Relaxed structures: GeSi3C3Sn

Biaxial strain was applied to GeSi3C3Sn in the (100) plane. Positive strain is tensile. Indices refer to the conventional cell of the ordered crystal (Cm). The atoms and the rest of the lattice relaxed, so that the only stress is the imposed one.

GeSi3C3Sn (Cm), relaxed in r2SCAN (VASP):
{"group": "Cm", "cell": {"a": 11.076, "b": 3.364, "c": 6.02, "beta": 99.51}, "sites": [["C", "2a", 0.2356, 0.5, 0.1976], ["C", "2a", 0.255, 0, 0.7918], ["C", "2a", 0.4966, 0.5, 0.9995], ["Ge", "2a", 0.0149, 0.5, 0.5024], ["Si", "2a", 0.0635, 0.5, 0.144], ["Si", "2a", 0.0805, 0, 0.7461], ["Si", "2a", 0.3174, 0.5, 0.9411], ["Sn", "2a", 0.2864, 0, 0.4275]]}

GeSi3C3Sn (Cm), -0.5% biaxial strain in the (100) plane, relaxed in r2SCAN (VASP):
{"group": "Cm", "cell": {"a": 11.09, "b": 3.347, "c": 5.99, "beta": 99.47}, "sites": [["C", "2a", 0.2354, 0.5, 0.1975], ["C", "2a", 0.2551, 0, 0.7915], ["C", "2a", 0.4964, 0.5, 0.9997], ["Ge", "2a", 0.0146, 0.5, 0.5021], ["Si", "2a", 0.0636, 0.5, 0.1438], ["Si", "2a", 0.0809, 0, 0.7466], ["Si", "2a", 0.3175, 0.5, 0.941], ["Sn", "2a", 0.2866, 0, 0.4278]]}

GeSi3C3Sn (Cm), -0.5% biaxial strain in the (100) plane, relaxed in PBE (GPAW):
{"group": "Cm", "cell": {"a": 11.151, "b": 3.331, "c": 6.097, "beta": 99.16}, "sites": [["C", "2a", 0.2358, 0.5, 0.1962], ["C", "2a", 0.2558, 0, 0.7923], ["C", "2a", 0.4962, 0.5, 0.9999], ["Ge", "2a", 0.0139, 0.5, 0.4987], ["Si", "2a", 0.0641, 0.5, 0.1408], ["Si", "2a", 0.0823, 0, 0.7519], ["Si", "2a", 0.3177, 0.5, 0.9415], ["Sn", "2a", 0.2842, 0, 0.4287]]}

GeSi3C3Sn (Cm), +0.5% biaxial strain in the (100) plane, relaxed in r2SCAN (VASP):
{"group": "Cm", "cell": {"a": 11.063, "b": 3.381, "c": 6.05, "beta": 99.56}, "sites": [["C", "2a", 0.2359, 0.5, 0.1977], ["C", "2a", 0.255, 0, 0.792], ["C", "2a", 0.4967, 0.5, 0.9993], ["Ge", "2a", 0.0152, 0.5, 0.5027], ["Si", "2a", 0.0635, 0.5, 0.1441], ["Si", "2a", 0.0801, 0, 0.7458], ["Si", "2a", 0.3174, 0.5, 0.9412], ["Sn", "2a", 0.2862, 0, 0.4272]]}

GeSi3C3Sn (Cm), +0.5% biaxial strain in the (100) plane, relaxed in PBE (GPAW):
{"group": "Cm", "cell": {"a": 11.116, "b": 3.364, "c": 6.158, "beta": 99.28}, "sites": [["C", "2a", 0.2363, 0.5, 0.196], ["C", "2a", 0.2558, 0, 0.7932], ["C", "2a", 0.4966, 0.5, 0.9996], ["Ge", "2a", 0.0146, 0.5, 0.4992], ["Si", "2a", 0.064, 0.5, 0.1412], ["Si", "2a", 0.0815, 0, 0.7512], ["Si", "2a", 0.3176, 0.5, 0.9418], ["Sn", "2a", 0.2836, 0, 0.4278]]}

GeSi3C3Sn (Cm), +1% biaxial strain in the (100) plane, relaxed in r2SCAN (VASP):
{"group": "Cm", "cell": {"a": 11.049, "b": 3.397, "c": 6.08, "beta": 99.61}, "sites": [["C", "2a", 0.2361, 0.5, 0.1978], ["C", "2a", 0.255, 0, 0.7923], ["C", "2a", 0.4969, 0.5, 0.9991], ["Ge", "2a", 0.0155, 0.5, 0.5029], ["Si", "2a", 0.0635, 0.5, 0.1443], ["Si", "2a", 0.0798, 0, 0.7454], ["Si", "2a", 0.3173, 0.5, 0.9413], ["Sn", "2a", 0.286, 0, 0.4269]]}

GeSi3C3Sn (Cm), +1% biaxial strain in the (100) plane, relaxed in PBE (GPAW):
{"group": "Cm", "cell": {"a": 11.1, "b": 3.381, "c": 6.189, "beta": 99.33}, "sites": [["C", "2a", 0.2366, 0.5, 0.1959], ["C", "2a", 0.2558, 0, 0.7936], ["C", "2a", 0.4968, 0.5, 0.9995], ["Ge", "2a", 0.0149, 0.5, 0.4995], ["Si", "2a", 0.0639, 0.5, 0.1414], ["Si", "2a", 0.0812, 0, 0.7509], ["Si", "2a", 0.3175, 0.5, 0.9419], ["Sn", "2a", 0.2833, 0, 0.4273]]}

GeSi3C3Sn (Cm), +1% biaxial strain in the (100) plane, other dimensions held, relaxed in r2SCAN (VASP):
{"group": "Cm", "cell": {"a": 11.079, "b": 3.397, "c": 6.08, "beta": 99.6}, "sites": [["C", "2a", 0.236, 0.5, 0.1978], ["C", "2a", 0.2548, 0, 0.7922], ["C", "2a", 0.4968, 0.5, 0.9991], ["Ge", "2a", 0.0154, 0.5, 0.5029], ["Si", "2a", 0.0636, 0.5, 0.1444], ["Si", "2a", 0.0799, 0, 0.7454], ["Si", "2a", 0.3173, 0.5, 0.9413], ["Sn", "2a", 0.2862, 0, 0.4269]]}

GeSi3C3Sn (Cm), +1% biaxial strain in the (100) plane, other dimensions held, relaxed in PBE (GPAW):
{"group": "Cm", "cell": {"a": 11.136, "b": 3.381, "c": 6.189, "beta": 99.31}, "sites": [["C", "2a", 0.2364, 0.5, 0.1959], ["C", "2a", 0.2556, 0, 0.7935], ["C", "2a", 0.4967, 0.5, 0.9994], ["Ge", "2a", 0.0148, 0.5, 0.4996], ["Si", "2a", 0.064, 0.5, 0.1414], ["Si", "2a", 0.0813, 0, 0.7509], ["Si", "2a", 0.3175, 0.5, 0.9419], ["Sn", "2a", 0.2836, 0, 0.4273]]}
